Zn3CdAs8 (C222)

This crystal was built from CdAs2 (I4122) by replacing 75% of the Cd by Zn in an ordered pattern.

PBEsol: plane-wave DFT, gave the structure
PET-OMat-S: machine-learned potential, relaxed for itself

Computing times, on virtual CPUs of a shared Intel Xeon (Granite Rapids) server
Method | k-points | One run
PBEsol | 6×4×4 | 2.6 min on 1 CPU
PET-OMat-S | n/a | under 1 s on 1 CPU
One run is the wall time to compute the 12-atom cell from scratch, at fixed geometry with those k-points, plus any analysis of its bands, orbitals and charges, which differs between methods.

data_Zn3CdAs8
_symmetry_space_group_name_H-M 'C222'
_symmetry_Int_Tables_number 21
_cell_length_a 10.712
_cell_length_b 10.965
_cell_length_c 4.433
_cell_angle_alpha 90
_cell_angle_beta 90
_cell_angle_gamma 90
loop_
_atom_site_label
_atom_site_fract_x
_atom_site_fract_y
_atom_site_fract_z
As1 0.1018 0.1451 0.3735
As2 0.1037 0.3419 0.1129
Cd1 0 0.5 0.5
Zn1 0 0 0
Zn2 0.25 0.25 0.7333

Zn has 4 As at 2.51 to 2.54 Å; Cd has 4 As at 2.68 Å.

Band gap (eV): PBEsol gives 0.28
Formation energy (eV/atom): PBEsol gives −0.052, PET-OMat-S gives −0.060
Volume per atom (Å³): PBEsol gives 21.70, PET-OMat-S gives 23.37
Bulk modulus (GPa): PBEsol gives 52, PET-OMat-S gives 38
Shear modulus (GPa): PBEsol gives 27, PET-OMat-S gives 21
Debye temperature from elasticity (K): PBEsol gives 258, PET-OMat-S gives 231

The PBEsol gap is so narrow that the bands may be crossed or inverted.

At 0 K, PBEsol finds no imaginary vibration at the zone centre.